Relaxed structures: LaVO4

The amount of N in LaVO4 was varied, by putting it in place of one O atom in cells of 36 and 12 atoms. In each cell the atoms and the lattice relaxed.

N substituting for O in LaVO4 (I41/amd), 4.17% N, spin-polarized, relaxed in r2SCAN (VASP):
36
Lattice="0 7.4918 -0.0062 7.4659 0 0 3.7329 3.7539 -9.8396" pbc="T T T"
V 7.466 7.498 -9.84
O 6.138 3.777 -9.285
O 8.794 3.777 -9.285
O 6.143 7.493 -8.749
O 8.789 7.493 -8.749
V 7.466 3.763 -8.195
La 3.733 7.572 -8.222
O 3.733 9.906 -7.721
N 3.733 5.119 -7.571
O 7.466 5.08 -7.094
O 7.466 9.919 -7.124
La 7.466 7.5 -6.561
V 3.733 3.678 -6.527
O 2.404 7.529 -6.013
O 5.062 7.529 -6.013
O 2.394 3.69 -5.463
O 5.072 3.69 -5.463
La 7.466 3.742 -4.916
V 3.733 7.494 -4.928
O 7.466 6.165 -4.38
O 7.466 8.817 -4.381
O 3.733 6.159 -3.84
O 3.733 8.813 -3.825
La 3.733 3.745 -3.262
V 7.466 7.492 -3.29
O 1.327 3.742 -2.746
O 6.139 3.742 -2.746
O 1.327 7.494 -2.199
O 6.139 7.494 -2.199
V 7.466 3.746 -1.653
La 3.733 7.494 -1.651
O 3.733 2.421 -1.097
O 3.733 5.075 -1.088
O 7.466 2.43 -0.559
O 7.466 5.087 -0.585
La 7.466 7.494 -0.014

N substituting for O in LaVO4 (I41/amd), 4.17% N, spin-polarized, relaxed in PBEsol (Quantum ESPRESSO):
36
Lattice="0 7.4629 -0.0043 7.4435 0 0 3.7218 3.737 -9.7525" pbc="T T T"
V 7.444 7.472 -9.752
O 6.12 3.764 -9.21
O 8.768 3.764 -9.21
O 6.125 7.465 -8.661
O 8.763 7.465 -8.661
V 7.444 3.749 -8.12
La 3.722 7.528 -8.147
O 3.722 9.861 -7.665
N 3.722 5.089 -7.51
O 7.444 5.061 -7.02
O 7.444 9.88 -7.048
V 3.722 3.662 -6.476
La 7.444 7.47 -6.501
O 2.397 7.491 -5.969
O 5.046 7.491 -5.969
O 2.385 3.685 -5.407
O 5.059 3.685 -5.407
La 7.444 3.727 -4.871
V 3.722 7.462 -4.883
O 7.444 8.784 -4.351
O 7.444 6.139 -4.348
O 3.722 6.137 -3.79
O 3.722 8.783 -3.788
V 7.444 7.462 -3.258
La 3.722 3.736 -3.234
O 1.324 3.722 -2.729
O 6.12 3.722 -2.729
O 1.324 7.464 -2.17
O 6.119 7.464 -2.17
V 7.444 3.725 -1.637
La 3.722 7.471 -1.634
O 3.722 2.416 -1.096
O 3.722 5.062 -1.085
O 7.444 5.062 -0.572
O 7.444 2.413 -0.541
La 7.444 7.459 -0.008

N substituting for O in LaVO4 (I41/amd), 12.5% N, spin-polarized, relaxed in r2SCAN (VASP):
12
Lattice="-3.7349 3.7672 3.2786 3.7349 -3.7839 3.2976 3.7349 3.7839 -3.2976" pbc="T T T"
La 3.735 3.782 -3.284
O 3.735 2.432 -1.167
V 3.735 3.7 0.02
O 2.401 0.047 0.551
O 5.069 0.047 0.551
O 2.395 3.708 1.084
V 3.735 0.002 1.637
La 0 3.841 1.619
N 0 1.365 2.276
O 3.735 -1.334 2.712
O 3.735 1.331 2.725
O 1.34 -0.076 4.382

N substituting for O in LaVO4 (I41/amd), 12.5% N, spin-polarized, relaxed in PBEsol (Quantum ESPRESSO):
12
Lattice="-3.7255 3.7479 3.2519 3.7255 -3.7612 3.267 3.7255 3.7612 -3.267" pbc="T T T"
O 3.725 2.418 -1.169
La 0 0 0.016
V 3.725 3.683 0.019
O 2.394 0.039 0.537
O 5.057 0.039 0.537
O 2.387 3.7 1.085
V 3.725 -0.002 1.622
La 0 3.813 1.606
N 0 1.356 2.253
O 3.725 -1.328 2.707
O 3.725 1.328 2.701
O 1.338 -0.061 4.352
